Hf2TaS4Te2 (P3m1)

The starting structure is that of HfS2 (P-3m1), with 1/3 of the S replaced by Te and 1/3 of the Hf replaced by Ta in one ordered arrangement.

Our DFT code relaxed the cell in r2SCAN+rVV10, with our DFT code's soft PAW datasets, plane waves to 500 eV, Gaussian smearing of 0.1 eV. That geometry also served for the hybrid HSE06 (our DFT code) and the hybrid HISS+SOC (our DFT code). A copy was also relaxed with rVV10 (our DFT code).

Computing times, on virtual CPUs of a shared AMD EPYC server
Method | k-points | One run
r2SCAN+rVV10 (our DFT code) | 10×10×2 | 84 s on 1 CPU
r2SCAN+rVV10 (VASP) | 10×10×2 | not given
rVV10 (our DFT code) | 10×10×2 | 42 s on 1 CPU
TM (VASP) | 10×10×2 | not given
r2SCAN (our DFT code) | 10×10×2 | 66 s on 2 CPUs
HISS+SOC (our DFT code) | 10×10×2 | 8.9 min on 16 CPUs
HSE06 (our DFT code) | 10×10×2 | 1.7 min on 8 CPUs
One run is the wall time to compute the 9-atom cell from scratch, at fixed geometry with those k-points, plus any analysis of its bands, orbitals and charges, which differs between methods.

The formation energy's elemental references include the S8 molecule. HSE06 tends to make a metal's bands too wide and its moments too large, so a GGA is often nearer to measurement. HISS+SOC tends to make a metal's bands too wide and its moments too large, so a GGA is often nearer to measurement. HISS is a doubly range-separated hybrid on PBE, with exact exchange only at middle range. The density of states is a broadened average over interpolated bands, and can be 20% or more from the value at the Fermi level itself.

The crystal is trigonal (P3m1). Its primitive cell in POSCAR format:
Hf2TaS4Te2
1.0
3.6413 0 0
-1.8207 3.1535 0
0 0 18.7399
S Te Hf Ta
4 2 2 1
Direct
0.6667 0.3333 0.2508
0.6667 0.3333 0.599
0.6667 0.3333 0.9092
0.3333 0.6667 0.7523
0.3333 0.6667 0.0802
0.3333 0.6667 0.4277
0 0 0.3243
0 0 0.6759
0 0 0.9806

At 0 K, rVV10 finds no imaginary vibration at the zone centre.

Property | Method and value
Formation energy (eV/atom) | r2SCAN+rVV10 gives −1.340, rVV10 gives −1.173
Volume per atom (Å³) | r2SCAN+rVV10 gives 23.91, rVV10 gives 24.35
Bulk modulus (GPa) | rVV10 gives 37
Density of states at E_F (states/eV per atom) | r2SCAN+rVV10 gives 0.41, HSE06 gives 0.34, rVV10 gives 0.46, HISS+SOC gives 0.31
Shear modulus (GPa) | rVV10 gives 23
Highest phonon at Γ (cm⁻¹) | rVV10 gives 314

It has no band gap in r2SCAN+rVV10, and the states at the Fermi level are mainly Ta d and Hf d. It has none in HISS+SOC or HSE06 either.